Relaxed structures: TiV4Pt5

Films of TiV4Pt5 were cut with (110) or (101) faces. Each has the bulk's composition, and bare surfaces. Indices refer to the conventional cell of the ordered crystal (P4/mmm). On the tetragonal axes of the simpler crystal in which Ti and V aren't told apart, (110) is of the type {110} and (101) is of the type {501}. The in-plane lattice was held at the bulk's, and all atoms relaxed.

TiV4Pt5 (P4/mmm), relaxed in PBEsol:
{"group": "P4/mmm", "cell": {"a": 2.689, "c": 19.344}, "sites": [["Pt", "1d", 0.5, 0.5, 0.5], ["Pt", "2h", 0.5, 0.5, 0.1042], ["Pt", "2h", 0.5, 0.5, 0.3017], ["Ti", "1a", 0, 0, 0], ["V", "2g", 0, 0, 0.2018], ["V", "2g", 0, 0, 0.4007]]}

The (110) surface of TiV4Pt5 (P4/mmm), 7.6 Å film, relaxed in r2SCAN:
40
Lattice="19.4594 0 0 0 3.8237 0 0 0 18.7045" pbc="T T F"
Ti 0 1.912 6.058
Pt 1.904 0 6.472
Pt 17.555 0 6.472
Pt 5.798 0 6.56
Pt 9.73 0 6.57
Pt 13.662 0 6.56
V 3.835 1.912 6.588
V 15.624 1.912 6.588
V 7.76 1.912 6.67
V 11.699 1.912 6.67
Ti 0 0 8.271
V 7.763 0 8.349
V 11.696 0 8.349
V 3.85 0 8.361
V 15.609 0 8.361
Pt 1.92 1.912 8.392
Pt 5.783 1.912 8.404
Pt 9.73 1.912 8.406
Pt 13.676 1.912 8.404
Pt 17.539 1.912 8.392
Pt 1.92 0 10.313
Pt 5.783 0 10.301
Pt 9.73 0 10.298
Pt 13.676 0 10.301
Pt 17.539 0 10.313
V 3.85 1.912 10.344
V 15.609 1.912 10.344
Ti 0 1.912 10.433
V 7.763 1.912 10.355
V 11.696 1.912 10.355
V 7.76 0 12.035
V 11.699 0 12.035
V 3.835 0 12.116
V 15.624 0 12.116
Pt 5.798 1.912 12.144
Pt 9.73 1.912 12.135
Pt 13.662 1.912 12.144
Pt 1.904 1.912 12.232
Pt 17.555 1.912 12.232
Ti 0 0 12.647

The (110) surface of TiV4Pt5 (P4/mmm), 7.6 Å film, relaxed in PBEsol:
40
Lattice="19.3437 0 0 0 3.8031 0 0 0 18.7045" pbc="T T F"
Ti 0 1.902 6.15
Pt 1.927 0 6.501
Pt 17.417 0 6.501
Pt 5.771 0 6.576
Pt 9.672 0 6.585
Pt 13.573 0 6.576
V 3.833 1.902 6.601
V 15.511 1.902 6.601
V 7.723 1.902 6.671
V 11.621 1.902 6.671
Ti 0 0 8.299
V 3.842 0 8.374
V 7.722 0 8.356
V 11.621 0 8.356
V 15.502 0 8.374
Pt 1.929 1.902 8.395
Pt 5.765 1.902 8.409
Pt 9.672 1.902 8.411
Pt 13.579 1.902 8.409
Pt 17.415 1.902 8.395
Pt 1.929 0 10.31
Pt 5.765 0 10.296
Pt 9.672 0 10.294
Pt 13.579 0 10.296
Pt 17.415 0 10.31
V 3.842 1.902 10.331
V 7.722 1.902 10.348
V 11.621 1.902 10.348
V 15.502 1.902 10.331
Ti 0 1.902 10.406
V 7.723 0 12.034
V 11.621 0 12.034
V 3.833 0 12.104
V 15.511 0 12.104
Pt 5.771 1.902 12.128
Pt 9.672 1.902 12.12
Pt 13.573 1.902 12.128
Pt 1.927 1.902 12.204
Pt 17.417 1.902 12.204
Ti 0 0 12.554
